Relaxed structures: BaCu2PAs

Films of BaCu2PAs with (100) faces were cut to different thicknesses. Each has the bulk's composition, and bare surfaces. The in-plane lattice was held at the bulk's, and all atoms relaxed.

The (100) surface of BaCu2PAs (I4mm), 4.1 Å film, relaxed in PBEsol (VASP):
10
Lattice="4.0875 0 0 0 11.5574 0 0 0 15.0436" pbc="T T F"
As 2.044 2.356 5.427
Cu 0 3.166 6.238
P 2.044 9.038 6.547
Ba 0 0.053 6.999
Cu 0 8.501 7.281
Cu 2.044 2.722 7.762
Ba 2.044 5.832 8.045
P 0 3.26 8.497
Cu 2.044 8.945 8.806
As 0 8.135 9.617

The (100) surface of BaCu2PAs (I4mm), 6.1 Å film, relaxed in PBEsol (VASP):
15
Lattice="4.0875 0 0 0 11.5574 0 0 0 17.0873" pbc="T T F"
As 2.044 2.076 6.323
Ba 2.044 5.771 6.302
P 2.044 9.367 6.4
Cu 0 8.642 6.788
Cu 0 2.996 6.895
Cu 2.044 3.177 8.544
P 0 4.549 8.544
As 0 6.921 8.544
Cu 2.044 8.565 8.544
Ba 0 11.543 8.544
Cu 0 2.996 10.193
Cu 0 8.642 10.299
P 2.044 9.367 10.688
As 2.044 2.076 10.764
Ba 2.044 5.771 10.785

The (100) surface of BaCu2PAs (I4mm), 8.2 Å film, relaxed in PBEsol (VASP):
20
Lattice="4.0875 0 0 0 11.5574 0 0 0 19.1309" pbc="T T F"
As 2.044 2.378 6.292
P 2.044 9.095 6.416
Ba 2.044 5.785 6.567
Cu 0 8.352 6.951
Cu 0 3.225 7.085
Ba 0 11.501 7.616
Cu 2.044 3.193 8.66
Cu 2.044 8.555 8.67
P 0 4.519 8.938
As 0 6.963 8.948
As 2.044 1.184 10.183
P 2.044 10.298 10.193
Cu 0 2.777 10.46
Cu 0 8.971 10.471
Ba 2.044 5.722 11.515
Cu 2.044 9.003 12.046
Cu 2.044 2.574 12.18
Ba 0 0.006 12.564
P 0 3.316 12.715
As 0 8.156 12.839
